Relaxed structures: NbMoAlC

The amount of Cd in NbMoAlC was varied, by putting it in place of one Al atom (next to 6 Al and 6 Nb) in cells of 32 and 16 atoms. In each cell the atoms and the lattice relaxed.

NbMoAlC (P-6m2), relaxed in r2SCAN (VASP):
{"group": "P-6m2", "cell": {"a": 3.076, "c": 13.633}, "sites": [["Al", "1d", "1/3", "2/3", 0.5], ["Al", "1e", "2/3", "1/3", 0], ["C", "2g", 0, 0, 0.259], ["Mo", "2i", "2/3", "1/3", 0.3428], ["Nb", "2h", "1/3", "2/3", 0.1646]]}

Cd substituting for Al (next to 6 Al and 6 Nb) in NbMoAlC (P-6m2), 12.5% Cd, relaxed in PBE (Quantum ESPRESSO):
{"group": "P-6m2", "cell": {"a": 6.177, "c": 13.716}, "sites": [["Al", "1d", "1/3", "2/3", 0.5], ["Al", "3j", 0.5026, 0.0052, 0], ["Al", "3k", 0.3327, 0.1664, 0.5], ["C", "2i", "2/3", "1/3", 0.2598], ["C", "6n", 0.1672, 0.3343, 0.2593], ["Cd", "1a", 0, 0, 0], ["Mo", "2g", 0, 0, 0.3427], ["Mo", "6n", 0.0005, 0.5002, 0.3427], ["Nb", "2h", "1/3", "2/3", 0.1666], ["Nb", "6n", 0.335, 0.1675, 0.1692]]}

Cd substituting for Al (next to 6 Al and 6 Nb) in NbMoAlC (P-6m2), 25% Cd, relaxed in PBE (Quantum ESPRESSO):
16
Lattice="3.0991 0 0 -1.5496 2.6839 0 0 0 27.6113" pbc="T T T"
Cd 1.55 0.895 0
Nb 0 1.789 2.519
C 0 0 3.728
Mo 1.55 0.895 4.866
Al 0 1.789 7.028
Mo 1.55 0.895 9.176
C 0 0 10.311
Nb 0 1.789 11.561
Al 1.55 0.895 13.806
Nb 0 1.789 16.05
C 0 0 17.3
Mo 1.55 0.895 18.435
Al 0 1.789 20.584
Mo 1.55 0.895 22.745
C 0 0 23.883
Nb 0 1.789 25.092

Cd substituting for Al (next to 6 Al and 6 Nb) in NbMoAlC (P-6m2), 25% Cd, relaxed in r2SCAN (VASP):
16
Lattice="3.0964 0 0 -1.5482 2.6815 0 0 0 27.5872" pbc="T T T"
Cd 1.548 0.894 0
Nb 0 1.788 2.507
C 0 0 3.742
Mo 1.548 0.894 4.875
Al 0 1.788 7.022
Mo 1.548 0.894 9.154
C 0 0 10.285
Nb 0 1.788 11.56
Al 1.548 0.894 13.794
Nb 0 1.788 16.027
C 0 0 17.302
Mo 1.548 0.894 18.434
Al 0 1.788 20.566
Mo 1.548 0.894 22.712
C 0 0 23.845
Nb 0 1.788 25.08
